Relaxed structures: TiRh3

In TiRh3, every Rh atom was replaced by Ni or Ru. Each began in the structure of TiRh3, and the atoms and the lattice relaxed within its symmetry.

TiRh3 (Pm-3m), relaxed in AM05 (VASP):
{"group": "Pm-3m", "cell": {"a": 3.793}, "sites": [["Rh", "3c", 0, 0.5, 0.5], ["Ti", "1a", 0, 0, 0]]}

TiRh3 (Pm-3m), relaxed in GAM (VASP):
{"group": "Pm-3m", "cell": {"a": 3.861}, "sites": [["Rh", "3c", 0, 0.5, 0.5], ["Ti", "1a", 0, 0, 0]]}

TiNi3 (Pm-3m), relaxed in GAM (VASP):
{"group": "Pm-3m", "cell": {"a": 3.615}, "sites": [["Ni", "3c", 0, 0.5, 0.5], ["Ti", "1a", 0, 0, 0]]}

TiRu3 (Pm-3m), relaxed in GAM (VASP):
{"group": "Pm-3m", "cell": {"a": 3.846}, "sites": [["Ru", "3c", 0, 0.5, 0.5], ["Ti", "1a", 0, 0, 0]]}

TiNi3 (Pm-3m), held on the lattice of TiRh3, spin-polarized, relaxed in r2SCAN (our DFT code):
{"group": "Pm-3m", "cell": {"a": 3.821}, "sites": [["Ni", "3c", 0, 0.5, 0.5], ["Ti", "1a", 0, 0, 0]]}

TiNi3 (Pm-3m), held on the lattice of TiRh3, spin-polarized, relaxed in PBEsol (our DFT code):
{"group": "Pm-3m", "cell": {"a": 3.8}, "sites": [["Ni", "3c", 0, 0.5, 0.5], ["Ti", "1a", 0, 0, 0]]}

TiNi3 (Pm-3m), held on the lattice of TiRh3, spin-polarized, relaxed in GAM (VASP):
{"group": "Pm-3m", "cell": {"a": 3.861}, "sites": [["Ni", "3c", 0, 0.5, 0.5], ["Ti", "1a", 0, 0, 0]]}
